Relaxed structures: Sr3CaAg4

One point defect at a time was put into Sr3CaAg4: Sr vacancy (site 1 of 3); Sr vacancy (site 2 of 3). The perfect cell has 32 atoms. Its lattice was held, and the atoms relaxed.

Sr3CaAg4 (P4/mmm), relaxed in r2SCAN+SOC:
{"group": "P4/mmm", "cell": {"a": 5.467, "c": 7.62}, "sites": [["Ag", "4i", 0, 0.5, 0.2641], ["Ca", "1d", 0.5, 0.5, 0.5], ["Sr", "1a", 0, 0, 0], ["Sr", "1b", 0, 0, 0.5], ["Sr", "1c", 0.5, 0.5, 0]]}

A neutral Sr vacancy (site 1 of 3) in Sr3CaAg4 (P4/mmm), 32-atom cell, relaxed in r2SCAN:
{"group": "I4/mmm", "cell": {"a": 10.935, "c": 15.257}, "sites": [["Ag", "16n", 0, 0.2457, 0.3667], ["Ag", "16n", 0, 0.2636, 0.1388], ["Ca", "8f", 0.25, 0.25, 0.25], ["Sr", "2b", 0, 0, 0.5], ["Sr", "4c", 0, 0.5, 0], ["Sr", "4d", 0, 0.5, 0.25], ["Sr", "4e", 0, 0, 0.2335], ["Sr", "8h", 0.2357, 0.2357, 0]]}

A neutral Sr vacancy (site 1 of 3) in Sr3CaAg4 (P4/mmm), 32-atom cell, relaxed in PBEsol:
{"group": "I4/mmm", "cell": {"a": 10.781, "c": 15.029}, "sites": [["Ag", "16n", 0, 0.2456, 0.3667], ["Ag", "16n", 0, 0.2633, 0.1384], ["Ca", "8f", 0.25, 0.25, 0.25], ["Sr", "2b", 0, 0, 0.5], ["Sr", "4c", 0, 0.5, 0], ["Sr", "4d", 0, 0.5, 0.25], ["Sr", "4e", 0, 0, 0.2339], ["Sr", "8h", 0.2365, 0.2365, 0]]}

A neutral Sr vacancy (site 1 of 3) in Sr3CaAg4 (P4/mmm), 32-atom cell, relaxed in r2SCAN+SOC:
{"group": "I4/mmm", "cell": {"a": 10.933, "c": 15.239}, "sites": [["Ag", "16n", 0, 0.2456, 0.3665], ["Ag", "16n", 0, 0.2637, 0.1389], ["Ca", "8f", 0.25, 0.25, 0.25], ["Sr", "2b", 0, 0, 0.5], ["Sr", "4c", 0, 0.5, 0], ["Sr", "4d", 0, 0.5, 0.25], ["Sr", "4e", 0, 0, 0.2331], ["Sr", "8h", 0.2357, 0.2357, 0]]}

A neutral Sr vacancy (site 2 of 3) in Sr3CaAg4 (P4/mmm), 32-atom cell, relaxed in r2SCAN:
{"group": "I4mm", "cell": {"a": 10.935, "c": 15.257}, "sites": [["Ag", "8d", 0, 0.196, 0.3307], ["Ag", "8d", 0, 0.2, 0.8762], ["Ag", "8d", 0, 0.2711, 0.6296], ["Ag", "8d", 0, 0.289, 0.1412], ["Ca", "8c", 0.2436, 0.2436, 0.7472], ["Sr", "2a", 0, 0, 0.1522], ["Sr", "2a", 0, 0, 0.4896], ["Sr", "2a", 0, 0, 0.7241], ["Sr", "4b", 0, 0.5, 0.0017], ["Sr", "4b", 0, 0.5, 0.2731], ["Sr", "8c", 0.2445, 0.2445, 0.9989]]}

A neutral Sr vacancy (site 2 of 3) in Sr3CaAg4 (P4/mmm), 32-atom cell, relaxed in PBEsol:
{"group": "I4mm", "cell": {"a": 10.781, "c": 15.029}, "sites": [["Ag", "8d", 0, 0.1943, 0.3293], ["Ag", "8d", 0, 0.1977, 0.88], ["Ag", "8d", 0, 0.2735, 0.6299], ["Ag", "8d", 0, 0.2906, 0.1401], ["Ca", "8c", 0.243, 0.243, 0.7478], ["Sr", "2a", 0, 0, 0.1453], ["Sr", "2a", 0, 0, 0.491], ["Sr", "2a", 0, 0, 0.7253], ["Sr", "4b", 0, 0.5, 0.2733], ["Sr", "4b", 0, 0.5, 0.4991], ["Sr", "8c", 0.2469, 0.2469, 0.9988]]}

A neutral Sr vacancy (site 2 of 3) in Sr3CaAg4 (P4/mmm), 32-atom cell, relaxed in r2SCAN+SOC:
{"group": "I4mm", "cell": {"a": 10.933, "c": 15.239}, "sites": [["Ag", "8d", 0, 0.1958, 0.3304], ["Ag", "8d", 0, 0.1999, 0.8766], ["Ag", "8d", 0, 0.2712, 0.6297], ["Ag", "8d", 0, 0.2889, 0.1411], ["Ca", "8c", 0.2436, 0.2436, 0.7473], ["Sr", "2a", 0, 0, 0.1513], ["Sr", "2a", 0, 0, 0.4896], ["Sr", "2a", 0, 0, 0.7243], ["Sr", "4b", 0, 0.5, 0.0016], ["Sr", "4b", 0, 0.5, 0.2731], ["Sr", "8c", 0.2448, 0.2448, 0.9989]]}
